Relaxed structures: Hf3ZrNi4Ga2Sb2

In Hf3ZrNi4Ga2Sb2, a fraction x of the Sb atoms was replaced by Bi. Every composition used one cell of 12 atoms with 2 of these sites, and the atoms and the lattice relaxed.

Hf3ZrNi4Ga2Sb2 (C2), relaxed in SG4 (VASP):
{"group": "C2", "cell": {"a": 8.398, "b": 11.849, "c": 5.938, "beta": 134.97}, "sites": [["Ga", "2a", 0, 0.0001, 0], ["Ga", "2b", 0, 0.2494, 0.5], ["Hf", "2a", 0, 0.243, 0], ["Hf", "2a", 0, 0.7573, 0], ["Hf", "2b", 0, 0.007, 0.5], ["Ni", "4c", 0.2494, 0.8746, 0.5008], ["Ni", "4c", 0.2497, 0.1255, 0.9985], ["Sb", "2a", 0, 0.5001, 0], ["Sb", "2b", 0, 0.7501, 0.5], ["Zr", "2b", 0, 0.4929, 0.5]]}

Hf3ZrNi4Ga2BiSb (C2), relaxed in PBEsol (VASP):
{"group": "C2", "cell": {"a": 8.443, "b": 11.901, "c": 5.971, "beta": 134.96}, "sites": [["Bi", "2b", 0, 0.7499, 0.5], ["Ga", "2a", 0, 0.0002, 0], ["Ga", "2b", 0, 0.2493, 0.5], ["Hf", "2a", 0, 0.2426, 0], ["Hf", "2a", 0, 0.7578, 0], ["Hf", "2b", 0, 0.0079, 0.5], ["Ni", "4c", 0.2445, 0.124, 0.9892], ["Ni", "4c", 0.2466, 0.3762, 0.5001], ["Sb", "2a", 0, 0.5001, 0], ["Zr", "2b", 0, 0.4919, 0.5]]}

Hf3ZrNi4Ga2BiSb (C2), relaxed in r2SCAN (VASP):
{"group": "C2", "cell": {"a": 8.49, "b": 11.97, "c": 6.004, "beta": 134.97}, "sites": [["Bi", "2b", 0, 0.75, 0.5], ["Ga", "2a", 0, 0.0002, 0], ["Ga", "2b", 0, 0.2491, 0.5], ["Hf", "2a", 0, 0.242, 0], ["Hf", "2a", 0, 0.7583, 0], ["Hf", "2b", 0, 0.0085, 0.5], ["Ni", "4c", 0.2444, 0.124, 0.9888], ["Ni", "4c", 0.2466, 0.3762, 0.5], ["Sb", "2a", 0, 0.5002, 0], ["Zr", "2b", 0, 0.4913, 0.5]]}

Hf3ZrNi4Ga2BiSb (C2), relaxed in SG4 (VASP):
{"group": "C2", "cell": {"a": 8.445, "b": 11.906, "c": 5.972, "beta": 134.95}, "sites": [["Bi", "2b", 0, 0.7499, 0.5], ["Ga", "2a", 0, 0.0002, 0], ["Ga", "2b", 0, 0.2493, 0.5], ["Hf", "2a", 0, 0.2427, 0], ["Hf", "2a", 0, 0.7576, 0], ["Hf", "2b", 0, 0.0078, 0.5], ["Ni", "4c", 0.2453, 0.1239, 0.9901], ["Ni", "4c", 0.2466, 0.3762, 0.4995], ["Sb", "2a", 0, 0.5001, 0], ["Zr", "2b", 0, 0.492, 0.5]]}

Hf3ZrNi4Ga2Bi2 (C2), relaxed in PBEsol (VASP):
{"group": "C2", "cell": {"a": 8.492, "b": 11.96, "c": 6.005, "beta": 134.95}, "sites": [["Bi", "2a", 0, 0.5001, 0], ["Bi", "2b", 0, 0.7498, 0.5], ["Ga", "2a", 0, 0.0002, 0], ["Ga", "2b", 0, 0.2493, 0.5], ["Hf", "2a", 0, 0.2416, 0], ["Hf", "2a", 0, 0.7588, 0], ["Hf", "2b", 0, 0.0084, 0.5], ["Ni", "4c", 0.2398, 0.1256, 0.9884], ["Ni", "4c", 0.2493, 0.8746, 0.4912], ["Zr", "2b", 0, 0.4915, 0.5]]}

Hf3ZrNi4Ga2Bi2 (C2), relaxed in r2SCAN (VASP):
{"group": "C2", "cell": {"a": 8.54, "b": 12.032, "c": 6.039, "beta": 134.96}, "sites": [["Bi", "2a", 0, 0.5002, 0], ["Bi", "2b", 0, 0.75, 0.5], ["Ga", "2a", 0, 0.0002, 0], ["Ga", "2b", 0, 0.2491, 0.5], ["Hf", "2a", 0, 0.2409, 0], ["Hf", "2a", 0, 0.7594, 0], ["Hf", "2b", 0, 0.009, 0.5], ["Ni", "4c", 0.2394, 0.1257, 0.9879], ["Ni", "4c", 0.2492, 0.8745, 0.4909], ["Zr", "2b", 0, 0.4908, 0.5]]}

Hf3ZrNi4Ga2Bi2 (C2), relaxed in SG4 (VASP):
{"group": "C2", "cell": {"a": 8.495, "b": 11.966, "c": 6.007, "beta": 134.95}, "sites": [["Bi", "2a", 0, 0.5001, 0], ["Bi", "2b", 0, 0.7498, 0.5], ["Ga", "2a", 0, 0.0002, 0], ["Ga", "2b", 0, 0.2494, 0.5], ["Hf", "2a", 0, 0.2417, 0], ["Hf", "2a", 0, 0.7587, 0], ["Hf", "2b", 0, 0.0083, 0.5], ["Ni", "4c", 0.2406, 0.1255, 0.9893], ["Ni", "4c", 0.2494, 0.8746, 0.4919], ["Zr", "2b", 0, 0.4916, 0.5]]}
